Relaxed structures: MgMoN2

The amount of Cr in MgMoN2 was varied, by putting it in place of one Mo atom in cells of 32 and 16 atoms. In each cell the atoms and the lattice relaxed.

MgMoN2 (P63/mmc), relaxed in WC (Quantum ESPRESSO):
{"group": "P6_3/mmc", "cell": {"a": 2.904, "c": 10.528}, "sites": [["Mg", "2a", 0, 0, 0], ["Mo", "2c", "1/3", "2/3", 0.25], ["N", "4f", "1/3", "2/3", 0.6281]]}

MgMoN2 (P63/mmc), relaxed in vdW-DF3-opt2 (Quantum ESPRESSO):
{"group": "P6_3/mmc", "cell": {"a": 2.913, "c": 10.555}, "sites": [["Mg", "2a", 0, 0, 0], ["Mo", "2c", "1/3", "2/3", 0.25], ["N", "4f", "1/3", "2/3", 0.6275]]}

Cr substituting for Mo in MgMoN2 (P63/mmc), 12.5% Cr, relaxed in r2SCAN (our DFT code):
{"group": "P-6m2", "cell": {"a": 5.791, "c": 10.492}, "sites": [["Cr", "1a", 0, 0, 0], ["Mg", "2h", "1/3", "2/3", 0.2493], ["Mg", "6n", 0.3318, 0.1659, 0.2485], ["Mo", "1f", "2/3", "1/3", 0.5], ["Mo", "3j", 0.0017, 0.5009, 0], ["Mo", "3k", 0.1667, 0.3334, 0.5], ["N", "2g", 0, 0, 0.3771], ["N", "2i", "2/3", "1/3", 0.1224], ["N", "6n", 0.0002, 0.5001, 0.3768], ["N", "6n", 0.1644, 0.3288, 0.1199]]}

Cr substituting for Mo in MgMoN2 (P63/mmc), 12.5% Cr, relaxed in PBEsol (our DFT code):
{"group": "P-6m2", "cell": {"a": 5.768, "c": 10.478}, "sites": [["Cr", "1a", 0, 0, 0], ["Mg", "2h", "1/3", "2/3", 0.249], ["Mg", "6n", 0.3318, 0.1659, 0.2487], ["Mo", "1f", "2/3", "1/3", 0.5], ["Mo", "3j", 0.0011, 0.5006, 0], ["Mo", "3k", 0.1667, 0.3334, 0.5], ["N", "2g", 0, 0, 0.3778], ["N", "2i", "2/3", "1/3", 0.1219], ["N", "6n", 0.0002, 0.5001, 0.3774], ["N", "6n", 0.1638, 0.3277, 0.1192]]}

Cr substituting for Mo in MgMoN2 (P63/mmc), 12.5% Cr, relaxed in vdW-DF3-opt2 (Quantum ESPRESSO):
{"group": "P-6m2", "cell": {"a": 5.798, "c": 10.523}, "sites": [["Cr", "1a", 0, 0, 0], ["Mg", "2h", "1/3", "2/3", 0.249], ["Mg", "6n", 0.3318, 0.1659, 0.2486], ["Mo", "1f", "2/3", "1/3", 0.5], ["Mo", "3j", 0.0011, 0.5006, 0], ["Mo", "3k", 0.1667, 0.3334, 0.5], ["N", "2g", 0, 0, 0.3772], ["N", "2i", "2/3", "1/3", 0.1225], ["N", "6n", 0.0002, 0.5001, 0.3768], ["N", "6n", 0.1639, 0.3277, 0.1198]]}

Cr substituting for Mo in MgMoN2 (P63/mmc), 12.5% Cr, relaxed in HSE06 (our DFT code):
{"group": "P-6m2", "cell": {"a": 5.755, "c": 10.461}, "sites": [["Cr", "1a", 0, 0, 0], ["Mg", "2h", "1/3", "2/3", 0.2495], ["Mg", "6n", 0.3319, 0.1659, 0.2485], ["Mo", "1f", "2/3", "1/3", 0.5], ["Mo", "3j", 0.0024, 0.5012, 0], ["Mo", "3k", 0.1667, 0.3334, 0.5], ["N", "2g", 0, 0, 0.378], ["N", "2i", "2/3", "1/3", 0.1215], ["N", "6n", 0.0001, 0.5001, 0.3778], ["N", "6n", 0.1648, 0.3296, 0.1188]]}

Cr substituting for Mo in MgMoN2 (P63/mmc), 25% Cr, relaxed in r2SCAN (our DFT code):
16
Lattice="2.8832 0 0 -1.4416 2.4969 0 0 0 20.8854" pbc="T T T"
Mg 0 0 0.093
N 1.442 0.832 1.431
Cr 0 1.665 2.611
N 1.442 0.832 3.79
Mg 0 0 5.128
N 0 1.665 6.485
Mo 1.442 0.832 7.776
N 0 1.665 9.07
Mg 0 0 10.413
N 1.442 0.832 11.76
Mo 0 1.665 13.053
N 1.442 0.832 14.347
Mg 0 0 15.694
N 0 1.665 17.037
Mo 1.442 0.832 18.331
N 0 1.665 19.622

Cr substituting for Mo in MgMoN2 (P63/mmc), 25% Cr, relaxed in PBEsol (our DFT code):
16
Lattice="2.872 0 0 -1.436 2.4872 0 0 0 20.8601" pbc="T T T"
Mg 0 0 0.093
N 1.436 0.829 1.437
Cr 0 1.658 2.608
N 1.436 0.829 3.778
Mg 0 0 5.122
N 0 1.658 6.484
Mo 1.436 0.829 7.767
N 0 1.658 9.053
Mg 0 0 10.401
N 1.436 0.829 11.752
Mo 0 1.658 13.038
N 1.436 0.829 14.323
Mg 0 0 15.674
N 0 1.658 17.022
Mo 1.436 0.829 18.308
N 0 1.658 19.591

Cr substituting for Mo in MgMoN2 (P63/mmc), 25% Cr, relaxed in WC (Quantum ESPRESSO):
16
Lattice="2.8778 0 0 -1.4389 2.4922 0 0 0 20.8948" pbc="T T T"
Mg 0 0 0.093
N 1.439 0.831 1.438
Cr 0 1.661 2.612
N 1.439 0.831 3.785
Mg 0 0 5.13
N 0 1.661 6.495
Mo 1.439 0.831 7.78
N 0 1.661 9.068
Mg 0 0 10.418
N 1.439 0.831 11.772
Mo 0 1.661 13.059
N 1.439 0.831 14.347
Mg 0 0 15.701
N 0 1.661 17.05
Mo 1.439 0.831 18.338
N 0 1.661 19.624

Cr substituting for Mo in MgMoN2 (P63/mmc), 25% Cr, relaxed in vdW-DF3-opt2 (Quantum ESPRESSO):
16
Lattice="2.8864 0 0 -1.4432 2.4997 0 0 0 20.9486" pbc="T T T"
Mg 0 0 0.093
N 1.443 0.833 1.436
Cr 0 1.666 2.619
N 1.443 0.833 3.801
Mg 0 0 5.144
N 0 1.666 6.505
Mo 1.443 0.833 7.8
N 0 1.666 9.097
Mg 0 0 10.445
N 1.443 0.833 11.796
Mo 0 1.666 13.093
N 1.443 0.833 14.39
Mg 0 0 15.741
N 0 1.666 17.088
Mo 1.443 0.833 18.386
N 0 1.666 19.681

Cr substituting for Mo in MgMoN2 (P63/mmc), 25% Cr, relaxed in HSE06 (our DFT code):
16
Lattice="2.8642 0 0 -1.4321 2.4805 0 0 0 20.8196" pbc="T T T"
Mg 0 0 0.089
N 1.432 0.827 1.441
Cr 0 1.654 2.602
N 1.432 0.827 3.764
Mg 0 0 5.116
N 0 1.654 6.473
Mo 1.432 0.827 7.751
N 0 1.654 9.031
Mg 0 0 10.381
N 1.432 0.827 11.733
Mo 0 1.654 13.012
N 1.432 0.827 14.292
Mg 0 0 15.644
N 0 1.654 16.994
Mo 1.432 0.827 18.273
N 0 1.654 19.551
